Relaxed structures: MnNiN2

In MnNiN2, one Ni atom in 8 was replaced by Fe, Cu or Zn. All runs used one cell of 32 atoms, in which the atoms and the lattice relaxed.

Fe substituting for Ni in MnNiN2 (I-42d), 1 in 8, relaxed in r2SCAN:
{"group": "I-4", "cell": {"a": 6.029, "c": 16.903}, "sites": [["Fe", "2b", 0, 0, 0.5], ["Mn", "4e", 0, 0, 0.249], ["Mn", "4f", 0, 0.5, 0.5017], ["Mn", "8g", 0.2486, 0.2495, 0.3748], ["N", "8g", 0.0098, 0.7613, 0.1861], ["N", "8g", 0.0122, 0.2519, 0.4406], ["N", "8g", 0.0126, 0.7633, 0.6884], ["N", "8g", 0.0146, 0.2607, 0.9374], ["Ni", "2a", 0, 0, 0], ["Ni", "2c", 0, 0.5, 0.25], ["Ni", "2d", 0, 0.5, 0.75], ["Ni", "8g", 0.244, 0.2495, 0.6229]]}

Fe substituting for Ni in MnNiN2 (I-42d), 1 in 8, relaxed in PBEsol:
{"group": "I-4", "cell": {"a": 5.994, "c": 16.865}, "sites": [["Fe", "2b", 0, 0, 0.5], ["Mn", "4e", 0, 0, 0.2491], ["Mn", "4f", 0, 0.5, 0.5019], ["Mn", "8g", 0.2484, 0.2497, 0.3748], ["N", "8g", 0.0083, 0.7607, 0.1861], ["N", "8g", 0.0119, 0.7622, 0.6883], ["N", "8g", 0.012, 0.2521, 0.4408], ["N", "8g", 0.0134, 0.2597, 0.9371], ["Ni", "2a", 0, 0, 0], ["Ni", "2c", 0, 0.5, 0.25], ["Ni", "2d", 0, 0.5, 0.75], ["Ni", "8g", 0.2444, 0.2481, 0.6229]]}

Fe substituting for Ni in MnNiN2 (I-42d), 1 in 8, relaxed in r2SCAN+rVV10:
{"group": "I-4", "cell": {"a": 6.013, "c": 16.872}, "sites": [["Fe", "2b", 0, 0, 0.5], ["Mn", "4e", 0, 0, 0.2489], ["Mn", "4f", 0, 0.5, 0.5017], ["Mn", "8g", 0.2485, 0.2496, 0.3748], ["N", "8g", 0.0091, 0.7609, 0.1861], ["N", "8g", 0.012, 0.2519, 0.4406], ["N", "8g", 0.0124, 0.7631, 0.6884], ["N", "8g", 0.0145, 0.2604, 0.9373], ["Ni", "2a", 0, 0, 0], ["Ni", "2c", 0, 0.5, 0.25], ["Ni", "2d", 0, 0.5, 0.75], ["Ni", "8g", 0.2439, 0.2494, 0.6228]]}

Cu substituting for Ni in MnNiN2 (I-42d), 1 in 8, relaxed in r2SCAN:
{"group": "I-4", "cell": {"a": 6.06, "c": 16.892}, "sites": [["Cu", "2b", 0, 0, 0.5], ["Mn", "4e", 0, 0, 0.2506], ["Mn", "4f", 0, 0.5, 0.0025], ["Mn", "8g", 0.2471, 0.2481, 0.8743], ["N", "8g", 0.0117, 0.2669, 0.4339], ["N", "8g", 0.0122, 0.7629, 0.1888], ["N", "8g", 0.0128, 0.762, 0.6867], ["N", "8g", 0.0131, 0.2656, 0.9386], ["Ni", "2a", 0, 0, 0], ["Ni", "2c", 0, 0.5, 0.25], ["Ni", "2d", 0, 0.5, 0.75], ["Ni", "8g", 0.2448, 0.7518, 0.8737]]}

Cu substituting for Ni in MnNiN2 (I-42d), 1 in 8, relaxed in PBEsol:
{"group": "I-4", "cell": {"a": 6.023, "c": 16.868}, "sites": [["Cu", "2b", 0, 0, 0.5], ["Mn", "4e", 0, 0, 0.2506], ["Mn", "4f", 0, 0.5, 0.0027], ["Mn", "8g", 0.2466, 0.2481, 0.8743], ["N", "8g", 0.0109, 0.2656, 0.4338], ["N", "8g", 0.0113, 0.7618, 0.1888], ["N", "8g", 0.0116, 0.7613, 0.6867], ["N", "8g", 0.0125, 0.2651, 0.9388], ["Ni", "2a", 0, 0, 0], ["Ni", "2c", 0, 0.5, 0.25], ["Ni", "2d", 0, 0.5, 0.75], ["Ni", "8g", 0.244, 0.752, 0.8739]]}

Cu substituting for Ni in MnNiN2 (I-42d), 1 in 8, relaxed in r2SCAN+rVV10:
{"group": "I-4", "cell": {"a": 6.045, "c": 16.857}, "sites": [["Cu", "2b", 0, 0, 0.5], ["Mn", "4e", 0, 0, 0.2507], ["Mn", "4f", 0, 0.5, 0.0027], ["Mn", "8g", 0.247, 0.2481, 0.8743], ["N", "8g", 0.0112, 0.2663, 0.4339], ["N", "8g", 0.0119, 0.7626, 0.1888], ["N", "8g", 0.0124, 0.7617, 0.6867], ["N", "8g", 0.0129, 0.2655, 0.9387], ["Ni", "2a", 0, 0, 0], ["Ni", "2c", 0, 0.5, 0.25], ["Ni", "2d", 0, 0.5, 0.75], ["Ni", "8g", 0.2444, 0.7519, 0.8737]]}

Zn substituting for Ni in MnNiN2 (I-42d), 1 in 8, relaxed in r2SCAN:
{"group": "I-4", "cell": {"a": 6.08, "c": 16.873}, "sites": [["Mn", "4e", 0, 0, 0.2517], ["Mn", "4f", 0, 0.5, 0.0037], ["Mn", "8g", 0.2441, 0.246, 0.8734], ["N", "8g", 0.0112, 0.2661, 0.4327], ["N", "8g", 0.012, 0.7638, 0.19], ["N", "8g", 0.0129, 0.7616, 0.6858], ["N", "8g", 0.0145, 0.2679, 0.9393], ["Ni", "2a", 0, 0, 0], ["Ni", "2c", 0, 0.5, 0.25], ["Ni", "2d", 0, 0.5, 0.75], ["Ni", "8g", 0.2397, 0.7533, 0.8732], ["Zn", "2b", 0, 0, 0.5]]}

Zn substituting for Ni in MnNiN2 (I-42d), 1 in 8, relaxed in PBEsol:
{"group": "I-4", "cell": {"a": 6.042, "c": 16.851}, "sites": [["Mn", "4e", 0, 0, 0.2514], ["Mn", "4f", 0, 0.5, 0.0043], ["Mn", "8g", 0.2431, 0.2459, 0.8733], ["N", "8g", 0.0105, 0.2654, 0.432], ["N", "8g", 0.0105, 0.7623, 0.19], ["N", "8g", 0.0116, 0.761, 0.6859], ["N", "8g", 0.0143, 0.2679, 0.9397], ["Ni", "2a", 0, 0, 0], ["Ni", "2c", 0, 0.5, 0.25], ["Ni", "2d", 0, 0.5, 0.75], ["Ni", "8g", 0.2382, 0.7535, 0.8736], ["Zn", "2b", 0, 0, 0.5]]}

Zn substituting for Ni in MnNiN2 (I-42d), 1 in 8, relaxed in r2SCAN+rVV10:
{"group": "I-4", "cell": {"a": 6.065, "c": 16.836}, "sites": [["Mn", "4e", 0, 0, 0.2518], ["Mn", "4f", 0, 0.5, 0.004], ["Mn", "8g", 0.2439, 0.246, 0.8734], ["N", "8g", 0.0107, 0.2656, 0.4326], ["N", "8g", 0.0117, 0.7634, 0.19], ["N", "8g", 0.0124, 0.7613, 0.6857], ["N", "8g", 0.0145, 0.2679, 0.9395], ["Ni", "2a", 0, 0, 0], ["Ni", "2c", 0, 0.5, 0.25], ["Ni", "2d", 0, 0.5, 0.75], ["Ni", "8g", 0.2391, 0.7535, 0.8733], ["Zn", "2b", 0, 0, 0.5]]}
